Orthorhombic SbAlPAs from first principles

This crystal was derived from InGaPAs (Pmn21; itself made from InP by substitution) by replacing Ga by Al, then replacing In by Sb.

Structure relaxed by PBEsol in the program GPAW. Relaxed separately: the machine-learned potential PET-OMat-S.

Computing times, on virtual CPUs of a shared server
Method | k-points | One run
PBEsol (GPAW) | 6×4×4 | 5.9 min on 2 CPUs
TPSS (VASP) | 6×4×4 | not given
B3LYP (VASP) | 4×2×2 | not given
PET-OMat-S | n/a | under 1 s on 1 CPU
One run is the wall time to compute the 8-atom cell from scratch, at fixed geometry with those k-points, plus any analysis of its bands, orbitals and charges, which differs between methods.

The cell's proportions changed by 29% as it relaxed. A machine-learned potential finds that this structure, once disturbed, distorts and gains at least 50 meV per atom. The formation energy's elemental references include orthorhombic P.

data_SbAlPAs
_symmetry_space_group_name_H-M 'Pmn21'
_symmetry_Int_Tables_number 31
_cell_length_a 3.991
_cell_length_b 8.231
_cell_length_c 5.972
_cell_angle_alpha 90
_cell_angle_beta 90
_cell_angle_gamma 90
loop_
_atom_site_label
_atom_site_fract_x
_atom_site_fract_y
_atom_site_fract_z
P1 0 0.0651 0.6087
Al1 0 0.0638 0.9986
As1 0 0.3676 0.0954
Sb1 0 0.4006 0.5473

Al has 1 As at 2.57 and 3 P at 2.33 to 2.35 Å; Sb has 3 As at 2.71 to 2.78 and 1 P at 2.79 Å.

At 0 K, PBEsol finds no imaginary vibration at the zone centre, though PET-OMat-S finds it unstable against strain.

Formation energy (eV/atom): PBEsol gives −0.049, PET-OMat-S gives −0.085
Volume per atom (Å³): PBEsol gives 24.52, PET-OMat-S gives 25.99
Highest TO phonon at Γ (cm⁻¹): PBEsol gives 433, PET-OMat-S gives 437

It has no band gap in PBEsol.